Relaxed structures: GeSi3

Biaxial strain was applied to GeSi3 in the (001) plane. Positive strain is tensile. Indices refer to the conventional cell of the ordered crystal (Cm). On the cubic axes of the simpler crystal in which Si and Ge aren't told apart, (001) is of the type {111}. The atoms and the rest of the lattice relaxed, so that the only stress is the imposed one.

GeSi3 (Cm), relaxed in PBEsol (GPAW):
{"group": "Cm", "cell": {"a": 20.185, "b": 3.891, "c": 6.728, "beta": 109.4}, "sites": [["Ge", "2a", 0.0837, 0.5, 0.2509], ["Ge", "2a", 0.4149, 0, 0.7516], ["Ge", "2a", 0.4597, 0.5, 0.6224], ["Si", "2a", 0.0858, 0, 0.7521], ["Si", "2a", 0.1263, 0, 0.1226], ["Si", "2a", 0.1264, 0.5, 0.6306], ["Si", "2a", 0.2499, 0.5, 0.7508], ["Si", "2a", 0.2502, 0, 0.2489], ["Si", "2a", 0.289, 0, 0.6221], ["Si", "2a", 0.2915, 0.5, 0.1248], ["Si", "2a", 0.4156, 0.5, 0.2454], ["Si", "2a", 0.4571, 0, 0.1278]]}

GeSi3 (Cm), -1% biaxial strain in the (001) plane, relaxed in PBEsol (GPAW):
{"group": "Cm", "cell": {"a": 19.983, "b": 3.851, "c": 6.748, "beta": 109.14}, "sites": [["Ge", "2a", 0.0404, 0, 0.3789], ["Ge", "2a", 0.0849, 0.5, 0.2474], ["Ge", "2a", 0.4162, 0, 0.7477], ["Si", "2a", 0.043, 0.5, 0.8732], ["Si", "2a", 0.0843, 0, 0.7537], ["Si", "2a", 0.2087, 0, 0.8763], ["Si", "2a", 0.2111, 0.5, 0.379], ["Si", "2a", 0.2497, 0.5, 0.7502], ["Si", "2a", 0.2499, 0, 0.2483], ["Si", "2a", 0.3737, 0, 0.3702], ["Si", "2a", 0.3738, 0.5, 0.8782], ["Si", "2a", 0.4142, 0.5, 0.2468]]}

GeSi3 (Cm), -2% biaxial strain in the (001) plane, relaxed in PBEsol (GPAW):
{"group": "Cm", "cell": {"a": 19.781, "b": 3.812, "c": 6.77, "beta": 108.87}, "sites": [["Ge", "2a", 0.0406, 0, 0.3803], ["Ge", "2a", 0.0848, 0.5, 0.2463], ["Ge", "2a", 0.416, 0, 0.7462], ["Si", "2a", 0.043, 0.5, 0.8742], ["Si", "2a", 0.0843, 0, 0.7529], ["Si", "2a", 0.2088, 0, 0.8775], ["Si", "2a", 0.2112, 0.5, 0.3801], ["Si", "2a", 0.2496, 0.5, 0.7494], ["Si", "2a", 0.2498, 0, 0.2474], ["Si", "2a", 0.3738, 0, 0.371], ["Si", "2a", 0.3739, 0.5, 0.879], ["Si", "2a", 0.4141, 0.5, 0.2456]]}

GeSi3 (Cm), -3% biaxial strain in the (001) plane, relaxed in PBEsol (GPAW):
{"group": "Cm", "cell": {"a": 19.579, "b": 3.773, "c": 6.793, "beta": 108.61}, "sites": [["Ge", "2a", 0.0407, 0, 0.3817], ["Ge", "2a", 0.0847, 0.5, 0.2452], ["Ge", "2a", 0.4158, 0, 0.7446], ["Si", "2a", 0.0431, 0.5, 0.8754], ["Si", "2a", 0.0842, 0, 0.752], ["Si", "2a", 0.209, 0, 0.8789], ["Si", "2a", 0.2114, 0.5, 0.3814], ["Si", "2a", 0.2495, 0.5, 0.7485], ["Si", "2a", 0.2496, 0, 0.2465], ["Si", "2a", 0.3739, 0, 0.3718], ["Si", "2a", 0.374, 0.5, 0.8798], ["Si", "2a", 0.414, 0.5, 0.2444]]}

GeSi3 (Cm), -3% biaxial strain in the (001) plane, other dimensions held, relaxed in PBEsol (GPAW):
{"group": "Cm", "cell": {"a": 19.579, "b": 3.773, "c": 6.708, "beta": 108.85}, "sites": [["Ge", "2a", 0.0406, 0, 0.3806], ["Ge", "2a", 0.0848, 0.5, 0.2461], ["Ge", "2a", 0.416, 0, 0.7457], ["Si", "2a", 0.043, 0.5, 0.8745], ["Si", "2a", 0.0843, 0, 0.7527], ["Si", "2a", 0.2088, 0, 0.8779], ["Si", "2a", 0.2113, 0.5, 0.3806], ["Si", "2a", 0.2495, 0.5, 0.7493], ["Si", "2a", 0.2497, 0, 0.2472], ["Si", "2a", 0.3738, 0, 0.3711], ["Si", "2a", 0.3739, 0.5, 0.879], ["Si", "2a", 0.4141, 0.5, 0.2453]]}
